Relaxed structures: Si

Films of Si with (001) faces were cut to different thicknesses. Hydrogen caps every broken bond. The in-plane lattice was held at the bulk's, and all atoms relaxed.

Si (Fd-3m), relaxed in AM05 (SIESTA):
{"group": "Fd-3m", "origin": 2, "cell": {"a": 5.454}, "sites": [["Si", "8a", 0.125, 0.125, 0.125]]}

The (001) surface of Si (Fd-3m), 4.1 Å film, hydrogen-capped, relaxed in r2SCAN (VASP):
7
Lattice="3.8458 0 0 0 3.8458 0 0 0 17.4176" pbc="T T F"
H 1.135 1.923 6.451
H 2.711 1.923 6.451
Si 0 1.923 7.375
Si 0 0 8.709
Si 1.923 0 10.043
H 1.923 1.135 10.967
H 1.923 2.711 10.967

The (001) surface of Si (Fd-3m), 4.1 Å film, hydrogen-capped, relaxed in AM05 (SIESTA):
7
Lattice="3.8564 0 0 0 3.8564 0 0 0 17.4176" pbc="T T F"
H 1.167 1.928 6.421
H 2.689 1.928 6.421
Si 0 1.928 7.368
Si 0 0 8.709
Si 1.928 0 10.049
H 1.928 1.167 10.997
H 1.928 2.689 10.997

The (001) surface of Si (Fd-3m), 5.4 Å film, hydrogen-capped, relaxed in r2SCAN (VASP):
8
Lattice="3.8458 0 0 0 3.8458 0 0 0 18.7777" pbc="T T F"
H 1.136 1.923 6.452
H 2.71 1.923 6.452
Si 0 1.923 7.376
Si 0 0 8.709
Si 1.923 0 10.068
Si 1.923 1.923 11.401
H 0.787 1.923 12.326
H 3.059 1.923 12.326

The (001) surface of Si (Fd-3m), 5.4 Å film, hydrogen-capped, relaxed in AM05 (SIESTA):
8
Lattice="3.8564 0 0 0 3.8564 0 0 0 18.7777" pbc="T T F"
H 1.168 1.928 6.421
H 2.688 1.928 6.421
Si 0 1.928 7.368
Si 0 0 8.707
Si 1.928 0 10.07
Si 1.928 1.928 11.41
H 0.76 1.928 12.356
H 3.096 1.928 12.356

The (001) surface of Si (Fd-3m), 6.8 Å film, hydrogen-capped, relaxed in r2SCAN (VASP):
9
Lattice="3.8458 0 0 0 3.8458 0 0 0 20.1378" pbc="T T F"
H 1.136 1.923 6.453
H 2.71 1.923 6.453
Si 0 1.923 7.377
Si 0 0 8.711
Si 1.923 0 10.069
Si 1.923 1.923 11.427
Si 0 1.923 12.761
H 0 0.787 13.685
H 0 3.059 13.685

The (001) surface of Si (Fd-3m), 6.8 Å film, hydrogen-capped, relaxed in AM05 (SIESTA):
9
Lattice="3.8564 0 0 0 3.8564 0 0 0 20.1378" pbc="T T F"
H 1.168 1.928 6.419
H 2.688 1.928 6.419
Si 0 1.928 7.366
Si 0 0 8.707
Si 1.928 0 10.069
Si 1.928 1.928 11.431
Si 0 1.928 12.771
H 0 0.76 13.719
H 0 3.096 13.719

The (001) surface of Si (Fd-3m), 8.2 Å film, hydrogen-capped, relaxed in r2SCAN (VASP):
10
Lattice="3.8458 0 0 0 3.8458 0 0 0 21.4979" pbc="T T F"
H 1.136 1.923 6.453
H 2.71 1.923 6.453
Si 0 1.923 7.377
Si 0 0 8.712
Si 1.923 0 10.071
Si 1.923 1.923 11.427
Si 0 1.923 12.786
Si 0 0 14.121
H 1.136 0 15.045
H 2.71 0 15.045

The (001) surface of Si (Fd-3m), 8.2 Å film, hydrogen-capped, relaxed in AM05 (SIESTA):
10
Lattice="3.8564 0 0 0 3.8564 0 0 0 21.4979" pbc="T T F"
H 1.168 1.928 6.418
H 2.688 1.928 6.418
Si 0 1.928 7.365
Si 0 0 8.706
Si 1.928 0 10.069
Si 1.928 1.928 11.429
Si 0 1.928 12.792
Si 0 0 14.133
H 1.168 0 15.08
H 2.688 0 15.08
